Relaxed structures: In3AlP4

Biaxial strain was applied to In3AlP4 in the (001) plane. Positive strain is tensile. The atoms and the rest of the lattice relaxed, so that the only stress is the imposed one.

In3AlP4 (P-43m), -2.4% biaxial strain in the (001) plane, relaxed in r2SCAN:
{"group": "P-42m", "cell": {"a": 5.655, "c": 5.939}, "sites": [["Al", "1b", 0.5, 0.5, 0.5], ["In", "1c", 0, 0, 0.5], ["In", "2e", 0, 0.5, 0], ["P", "4n", 0.2617, 0.2617, 0.2611]]}

In3AlP4 (P-43m), -1.2% biaxial strain in the (001) plane, relaxed in r2SCAN:
{"group": "P-42m", "cell": {"a": 5.724, "c": 5.867}, "sites": [["Al", "1b", 0.5, 0.5, 0.5], ["In", "1c", 0, 0, 0.5], ["In", "2e", 0, 0.5, 0], ["P", "4n", 0.2615, 0.2615, 0.2612]]}

In3AlP4 (P-43m), +1.2% biaxial strain in the (001) plane, relaxed in r2SCAN:
{"group": "P-42m", "cell": {"a": 5.863, "c": 5.719}, "sites": [["Al", "1b", 0.5, 0.5, 0.5], ["In", "1c", 0, 0, 0.5], ["In", "2e", 0, 0.5, 0], ["P", "4n", 0.2613, 0.2613, 0.2616]]}

In3AlP4 (P-43m), +2.4% biaxial strain in the (001) plane, relaxed in r2SCAN:
{"group": "P-42m", "cell": {"a": 5.933, "c": 5.642}, "sites": [["Al", "1b", 0.5, 0.5, 0.5], ["In", "1c", 0, 0, 0.5], ["In", "2e", 0, 0.5, 0], ["P", "4n", 0.2611, 0.2611, 0.2618]]}

In3AlP4 (P-43m), +2.4% biaxial strain in the (001) plane, other dimensions held, relaxed in r2SCAN:
{"group": "P-42m", "cell": {"a": 5.933, "c": 5.794}, "sites": [["Al", "1b", 0.5, 0.5, 0.5], ["In", "1c", 0, 0, 0.5], ["In", "2e", 0, 0.5, 0], ["P", "4n", 0.2612, 0.2612, 0.2614]]}
